Relaxed structures: MgYZn4

In MgYZn4, one Mg atom in 6 was replaced by Al or Sn. All runs used one cell of 36 atoms, in which the atoms and the lattice relaxed.

MgYZn4 (P6/mmm), relaxed in r2SCAN:
{"group": "P6/mmm", "cell": {"a": 4.29, "c": 6.853}, "sites": [["Mg", "1b", 0, 0, 0.5], ["Y", "1a", 0, 0, 0], ["Zn", "4h", "1/3", "2/3", 0.2837]]}

MgYZn4 (P6/mmm), relaxed in PBEsol:
{"group": "P6/mmm", "cell": {"a": 4.349, "c": 6.474}, "sites": [["Mg", "1b", 0, 0, 0.5], ["Y", "1a", 0, 0, 0], ["Zn", "4h", "1/3", "2/3", 0.2673]]}

MgYZn4 (P6/mmm), relaxed in r2SCAN+D3(BJ):
{"group": "P6/mmm", "cell": {"a": 4.266, "c": 6.778}, "sites": [["Mg", "1b", 0, 0, 0.5], ["Y", "1a", 0, 0, 0], ["Zn", "4h", "1/3", "2/3", 0.284]]}

MgYZn4 (P6/mmm), relaxed in HSE06 (doubtful: it relaxed to a cell whose proportions differ from the given one's by over 8%):
{"group": "P6/mmm", "cell": {"a": 4.445, "c": 6.56}, "sites": [["Mg", "1b", 0, 0, 0.5], ["Y", "1a", 0, 0, 0], ["Zn", "4h", "1/3", "2/3", 0.2651]]}

Al substituting for Mg in MgYZn4 (P6/mmm), 1 in 6, relaxed in r2SCAN:
{"group": "P6/mmm", "cell": {"a": 7.42, "c": 13.617}, "sites": [["Al", "1b", 0, 0, 0.5], ["Mg", "1a", 0, 0, 0], ["Mg", "2c", "1/3", "2/3", 0], ["Mg", "2d", "1/3", "2/3", 0.5], ["Y", "2e", 0, 0, 0.2528], ["Y", "4h", "1/3", "2/3", 0.2512], ["Zn", "12n", 0, 0.3321, 0.3933], ["Zn", "12n", 0, 0.3333, 0.1083]]}

Al substituting for Mg in MgYZn4 (P6/mmm), 1 in 6, relaxed in PBEsol:
{"group": "P6/mmm", "cell": {"a": 7.515, "c": 12.91}, "sites": [["Al", "1b", 0, 0, 0.5], ["Mg", "1a", 0, 0, 0], ["Mg", "2c", "1/3", "2/3", 0], ["Mg", "2d", "1/3", "2/3", 0.5], ["Y", "2e", 0, 0, 0.2532], ["Y", "4h", "1/3", "2/3", 0.251], ["Zn", "12n", 0, 0.3325, 0.3855], ["Zn", "12n", 0, 0.3332, 0.116]]}

Al substituting for Mg in MgYZn4 (P6/mmm), 1 in 6, relaxed in r2SCAN+D3(BJ):
{"group": "P6/mmm", "cell": {"a": 7.377, "c": 13.472}, "sites": [["Al", "1b", 0, 0, 0.5], ["Mg", "1a", 0, 0, 0], ["Mg", "2c", "1/3", "2/3", 0], ["Mg", "2d", "1/3", "2/3", 0.5], ["Y", "2e", 0, 0, 0.2526], ["Y", "4h", "1/3", "2/3", 0.2511], ["Zn", "12n", 0, 0.3321, 0.3933], ["Zn", "12n", 0, 0.3333, 0.1082]]}

Sn substituting for Mg in MgYZn4 (P6/mmm), 1 in 6, relaxed in r2SCAN:
{"group": "P6/mmm", "cell": {"a": 7.462, "c": 13.665}, "sites": [["Mg", "1a", 0, 0, 0], ["Mg", "2c", "1/3", "2/3", 0], ["Mg", "2d", "1/3", "2/3", 0.5], ["Sn", "1b", 0, 0, 0.5], ["Y", "2e", 0, 0, 0.2502], ["Y", "4h", "1/3", "2/3", 0.2495], ["Zn", "12n", 0, 0.3335, 0.1076], ["Zn", "12n", 0, 0.3352, 0.3862]]}

Sn substituting for Mg in MgYZn4 (P6/mmm), 1 in 6, relaxed in PBEsol:
{"group": "P6/mmm", "cell": {"a": 7.555, "c": 12.961}, "sites": [["Mg", "1a", 0, 0, 0], ["Mg", "2c", "1/3", "2/3", 0], ["Mg", "2d", "1/3", "2/3", 0.5], ["Sn", "1b", 0, 0, 0.5], ["Y", "2e", 0, 0, 0.2508], ["Y", "4h", "1/3", "2/3", 0.2496], ["Zn", "12n", 0, 0.3333, 0.1154], ["Zn", "12n", 0, 0.3355, 0.379]]}

Sn substituting for Mg in MgYZn4 (P6/mmm), 1 in 6, relaxed in r2SCAN+D3(BJ):
{"group": "P6/mmm", "cell": {"a": 7.419, "c": 13.517}, "sites": [["Mg", "1a", 0, 0, 0], ["Mg", "2c", "1/3", "2/3", 0], ["Mg", "2d", "1/3", "2/3", 0.5], ["Sn", "1b", 0, 0, 0.5], ["Y", "2e", 0, 0, 0.2502], ["Y", "4h", "1/3", "2/3", 0.2495], ["Zn", "12n", 0, 0.3335, 0.1076], ["Zn", "12n", 0, 0.3353, 0.3865]]}

Sn substituting for Mg in MgYZn4 (P6/mmm), 1 in 6, relaxed in HSE06 (doubtful: it relaxed to a cell whose proportions differ from the given one's by over 8%):
{"group": "P6/mmm", "cell": {"a": 7.729, "c": 13.092}, "sites": [["Mg", "1a", 0, 0, 0], ["Mg", "2c", "1/3", "2/3", 0], ["Mg", "2d", "1/3", "2/3", 0.5], ["Sn", "1b", 0, 0, 0.5], ["Y", "2e", 0, 0, 0.2508], ["Y", "4h", "1/3", "2/3", 0.2501], ["Zn", "12n", 0, 0.3333, 0.1174], ["Zn", "12n", 0, 0.3353, 0.3777]]}
